Relaxed structures: In2S3

Films of In2S3 with (010) faces were cut to different thicknesses. Each has the bulk's composition, and bare surfaces. The in-plane lattice was held at the bulk's, and all atoms relaxed.

In2S3 (Fddd), relaxed in r2SCAN+D3(BJ)-ATM:
{"group": "Fddd", "origin": 2, "cell": {"a": 7.495, "b": 10.717, "c": 22.611}, "sites": [["In", "16g", 0.125, 0.125, 0.3755], ["In", "16g", 0.125, 0.125, 0.5461], ["S", "16e", 0.1243, 0.375, 0.375], ["S", "32h", 0.1201, 0.3644, 0.7056]]}

In2S3 (Fddd), relaxed in HSE06:
{"group": "Fddd", "origin": 2, "cell": {"a": 7.53, "b": 10.78, "c": 22.742}, "sites": [["In", "16g", 0.125, 0.125, 0.3753], ["In", "16g", 0.125, 0.125, 0.5471], ["S", "16e", 0.1242, 0.375, 0.875], ["S", "32h", 0.1185, 0.3618, 0.7047]]}

The (010) surface of In2S3 (Fddd), 5.4 Å film, relaxed in r2SCAN:
20
Lattice="11.973 0.0017 0 -2.3733 7.1536 0 0 0 15.9217" pbc="T T F"
S 9.083 2.379 5.639
S 0.517 4.776 5.639
S 4.801 1.423 6.49
S 4.799 5.732 6.49
In 7.285 1.153 6.671
S 1.346 1.285 6.683
S 8.253 5.871 6.683
In 2.314 6.002 6.671
In 10.83 1.273 6.851
In -1.23 5.883 6.851
In 4.843 1.272 9.07
In 4.756 5.883 9.07
S 7.333 1.286 9.239
S 2.267 5.87 9.239
In 1.299 1.153 9.25
In 8.301 6.003 9.25
S 10.788 1.424 9.431
S -1.188 5.731 9.431
S 3.097 2.379 10.282
S 6.503 4.777 10.282

The (010) surface of In2S3 (Fddd), 5.4 Å film, relaxed in PBEsol:
20
Lattice="11.8935 0.0007 0 -2.3581 7.1078 0 0 0 15.9217" pbc="T T F"
S 9.008 2.393 5.653
S 0.528 4.716 5.653
S 4.745 1.409 6.508
S 4.79 5.699 6.508
In 7.23 1.154 6.698
S 1.342 1.292 6.666
S 8.193 5.817 6.666
In 2.305 5.954 6.698
In 10.747 1.256 6.844
In -1.211 5.852 6.844
In 4.8 1.256 9.078
In 4.735 5.853 9.078
In 1.284 1.154 9.224
In 8.252 5.955 9.224
S 7.289 1.292 9.256
S 2.246 5.816 9.256
S 10.692 1.409 9.414
S -1.156 5.699 9.414
S 3.061 2.393 10.269
S 6.474 4.716 10.269

The (010) surface of In2S3 (Fddd), 5.4 Å film, relaxed in HSE06:
20
Lattice="11.9778 0.0061 0 -2.3716 7.1485 0 0 0 15.9217" pbc="T T F"
S 9.068 2.341 5.622
S 0.538 4.813 5.622
S 4.79 1.408 6.514
S 4.816 5.747 6.514
In 7.267 1.164 6.683
S 1.318 1.304 6.68
S 8.288 5.85 6.68
In 2.339 5.991 6.683
In 10.814 1.249 6.837
In -1.208 5.906 6.837
In 4.825 1.246 9.085
In 4.781 5.909 9.085
In 1.278 1.161 9.239
S 7.307 1.307 9.242
S 2.299 5.847 9.242
In 8.328 5.994 9.239
S 10.779 1.411 9.408
S -1.173 5.744 9.408
S 3.079 2.338 10.3
S 6.527 4.816 10.3

The (010) surface of In2S3 (Fddd), 8.0 Å film, relaxed in r2SCAN:
30
Lattice="11.973 0.0017 0 -2.3733 7.1536 0 0 0 18.6011" pbc="T T F"
S 9.235 2.728 6.027
S 0.365 4.427 6.027
S 1.661 0.592 6.674
S 5.247 1.614 6.697
In -0.533 1.848 6.723
In 10.133 5.307 6.723
S 4.353 5.541 6.697
S 7.939 6.563 6.674
In 7.645 0.847 6.862
In 1.955 6.309 6.862
S 2.922 3.003 9.239
S 6.678 4.152 9.239
In 1.745 0.579 9.301
In 5.173 1.716 9.301
S -0.593 1.786 9.301
S -1.781 5.368 9.301
In 4.426 5.439 9.301
In 7.855 6.576 9.301
S 7.835 0.663 9.362
S 1.764 6.493 9.362
In 2.965 3.264 11.739
In 6.635 3.891 11.739
S 1.686 0.518 11.927
S 5.171 1.842 11.904
In 11.296 1.802 11.878
S 4.429 5.313 11.904
In -1.696 5.353 11.878
S 7.914 6.637 11.927
S 9.034 3.333 12.574
S 0.566 3.822 12.574

The (010) surface of In2S3 (Fddd), 8.0 Å film, relaxed in PBEsol:
30
Lattice="11.8935 0.0007 0 -2.3581 7.1078 0 0 0 18.6011" pbc="T T F"
S 9.173 2.727 6.019
S 0.362 4.382 6.019
S 1.664 0.555 6.685
S 5.202 1.605 6.713
In -0.514 1.857 6.733
In 10.049 5.252 6.733
S 4.333 5.504 6.713
S 7.872 6.553 6.685
In 7.603 0.845 6.892
In 1.932 6.263 6.892
S 2.887 2.996 9.214
S 6.649 4.113 9.214
In 1.727 0.573 9.301
In 5.126 1.701 9.301
S -0.593 1.788 9.301
S -1.765 5.32 9.301
In 4.409 5.408 9.301
In 7.808 6.535 9.301
S 7.788 0.677 9.388
S 1.747 6.432 9.388
In 2.935 3.242 11.709
In 6.6 3.867 11.709
S 1.666 0.549 11.916
S 5.13 1.823 11.888
In 11.196 1.797 11.868
In -1.66 5.312 11.868
S 4.406 5.286 11.888
S 7.87 6.559 11.916
S 8.984 3.297 12.582
S 0.551 3.811 12.582

The (010) surface of In2S3 (Fddd), 8.0 Å film, relaxed in HSE06 (doubtful: this method may have relaxed the cell to another structure than the given one):
30
Lattice="11.9778 0.0061 0 -2.3716 7.1485 0 0 0 18.6011" pbc="T T F"
S 9.194 2.565 5.913
S 0.413 4.59 5.913
S 1.616 0.803 6.67
S 5.199 1.606 6.694
In 11.267 1.634 6.717
In -1.661 5.521 6.717
S 4.408 5.549 6.694
S 7.991 6.351 6.67
In 7.584 0.865 6.818
In 2.022 6.29 6.818
In 1.751 0.581 9.301
S 7.841 0.668 9.309
In 5.132 1.703 9.301
S -0.588 1.772 9.301
S 2.92 3.004 9.293
S 6.686 4.151 9.293
S -1.784 5.377 9.301
In 4.474 5.452 9.301
S 1.765 6.486 9.309
In 7.855 6.574 9.301
In 3.009 3.315 11.783
In 6.597 3.84 11.783
S 1.775 0.322 11.931
In -0.403 1.729 11.884
S 5.128 1.82 11.907
S 4.479 5.334 11.907
In 10.01 5.425 11.884
S 7.831 6.833 11.931
S 8.904 3.439 12.688
S 0.703 3.716 12.688

The (010) surface of In2S3 (Fddd), 10.7 Å film, relaxed in r2SCAN:
40
Lattice="11.973 0.0017 0 -2.3733 7.1536 0 0 0 21.2805" pbc="T T F"
S 9.254 2.718 6.039
S 0.346 4.438 6.039
S 5.314 1.644 6.513
S 4.286 5.511 6.513
S 1.672 0.595 6.713
In 7.691 0.76 6.741
In 1.908 6.396 6.741
S 7.928 6.56 6.713
In -0.529 1.872 6.817
In 10.129 5.283 6.817
In 5.306 1.785 9.094
In 4.294 5.37 9.094
In 1.712 0.541 9.317
S 7.765 0.564 9.262
S 1.834 6.591 9.262
In 7.888 6.614 9.317
S -0.568 1.795 9.369
S 3.06 2.995 9.382
S 6.54 4.16 9.382
S 10.167 5.36 9.369
S 1.74 0.582 11.898
S 5.367 1.782 11.912
S 4.232 5.373 11.912
S 7.859 6.573 11.898
In 3.088 3.036 11.963
S 9.008 3.015 12.018
S 0.592 4.14 12.018
In 6.512 4.119 11.963
In -0.506 1.792 12.186
In 10.106 5.363 12.186
In 5.329 1.706 14.463
In 9.082 2.82 14.539
In 0.518 4.336 14.539
In 4.27 5.449 14.463
S 3.128 2.983 14.568
S 6.472 4.172 14.568
S -0.514 1.933 14.768
S 10.114 5.222 14.768
S 7.519 0.862 15.242
S 2.081 6.294 15.242

The (010) surface of In2S3 (Fddd), 10.7 Å film, relaxed in PBEsol:
40
Lattice="11.8935 0.0007 0 -2.3581 7.1078 0 0 0 21.2805" pbc="T T F"
S 9.197 2.72 6.044
S 0.339 4.389 6.044
S 5.266 1.634 6.532
S 4.269 5.474 6.532
S 1.672 0.55 6.741
S 7.863 6.559 6.741
In 7.645 0.763 6.779
In -0.507 1.884 6.846
In 10.042 5.224 6.846
In 1.89 6.345 6.779
In 5.252 1.769 9.099
In 4.283 5.34 9.099
In 1.699 0.518 9.335
S 7.714 0.579 9.294
S 1.821 6.53 9.294
In 7.836 6.591 9.335
S -0.55 1.805 9.388
S 3.022 2.984 9.377
S 6.514 4.125 9.377
S 10.086 5.303 9.388
S 1.746 0.57 11.903
S 5.318 1.749 11.892
In 3.068 3.037 11.945
In 6.467 4.072 11.945
S 4.218 5.359 11.892
S 7.789 6.538 11.903
S 8.947 2.976 11.986
S 0.588 4.132 11.986
In -0.485 1.785 12.182
In 10.02 5.323 12.182
In 5.274 1.67 14.435
In 4.261 5.439 14.435
In 9.016 2.792 14.501
S 3.095 3.005 14.54
S 6.44 4.104 14.54
In 0.52 4.317 14.501
S -0.498 1.92 14.749
S 10.034 5.188 14.749
S 7.464 0.835 15.237
S 2.071 6.273 15.237

The (010) surface of In2S3 (Fddd), 10.7 Å film, relaxed in r2SCAN+D3(BJ)-ATM:
40
Lattice="11.911 0.003 0 -2.3602 7.1142 0 0 0 21.2805" pbc="T T F"
S 9.199 2.726 6.06
S 0.352 4.391 6.06
S 5.282 1.644 6.527
S 4.268 5.473 6.527
S 1.675 0.571 6.723
S 7.875 6.546 6.723
In 7.657 0.756 6.761
In -0.512 1.882 6.829
In 10.063 5.235 6.829
In 1.894 6.361 6.761
In 5.277 1.775 9.103
In 4.274 5.342 9.103
In 1.708 0.531 9.327
S 7.725 0.575 9.281
S 1.826 6.542 9.281
In 7.842 6.586 9.327
S -0.56 1.799 9.377
S 3.031 2.983 9.378
S 6.52 4.135 9.378
S 10.111 5.319 9.377
S 1.744 0.576 11.903
S 5.335 1.76 11.904
S 4.216 5.357 11.904
S 7.806 6.541 11.903
In 3.067 3.027 11.954
S 8.961 2.986 12
S 0.59 4.131 12
In 6.484 4.09 11.954
In -0.501 1.783 12.177
In 10.052 5.334 12.177
In 5.288 1.677 14.451
In 9.03 2.805 14.52
In 0.521 4.312 14.52
In 4.263 5.44 14.451
S 3.1 2.988 14.557
S 6.451 4.13 14.557
S -0.507 1.915 14.754
S 10.058 5.203 14.754
S 7.488 0.835 15.22
S 2.063 6.282 15.22
